Crystal record: Mn2OSe (R-3m)

The starting structure is that of MnSe (Fm-3m), with half of the Se replaced by O in one ordered arrangement.

Method
PBEsol: plane-wave DFT (Quantum ESPRESSO), gave the structure
SevenNet-l3i5: machine-learned potential, relaxed for itself
r2SCAN: meta-GGA DFT (VASP), at the PBEsol geometry

Computing times, on virtual CPUs of a shared server
Method | k-points | One run
PBEsol (Quantum ESPRESSO) | 13×13×13 | 1.7 min on 8 CPUs
r2SCAN (VASP) | 13×13×13 | not given
SevenNet-l3i5 | n/a | under 1 s on 1 CPU
One run is the wall time to compute the 4-atom cell from scratch, at fixed geometry with those k-points, plus any analysis of its bands, orbitals and charges, which differs between methods.

A machine-learned potential finds that this structure, once disturbed, distorts and gains at least 59 meV per atom. The density of states is a broadened average over interpolated bands, and can be 20% or more from the value at the Fermi level itself. The formation energy's elemental references include antiferromagnetic fcc Mn. Bulk Mn2OSe was computed with parallel spins. At its relaxed geometry under PBEsol, the lower of two antiparallel starts ends within 15 meV per magnetic atom, so the true order is left open.

Structure
data_Mn2OSe
_symmetry_space_group_name_H-M 'R-3m'
_symmetry_Int_Tables_number 166
_cell_length_a 3.3
_cell_length_b 3.3
_cell_length_c 16.851
_cell_angle_alpha 90
_cell_angle_beta 90
_cell_angle_gamma 120
loop_
_atom_site_label
_atom_site_fract_x
_atom_site_fract_y
_atom_site_fract_z
O1 0 0 0
Mn1 0 0 0.2688
Se1 0 0 0.5

Properties
Property | Method and value
Formation energy (eV/atom) | PBEsol gives −0.623
Spin moment per atom (μB) | PBEsol gives 2.02, r2SCAN gives 2.33
Volume per atom (Å³) | PBEsol gives 13.25, SevenNet-l3i5 gives 15.03
Density of states at E_F (states/eV per atom) | PBEsol gives 0.45, r2SCAN gives 0.45

It has no band gap in PBEsol, and the states at the Fermi level are mainly Mn d.

Stability
At 0 K, SevenNet-l3i5 finds it unstable against strain.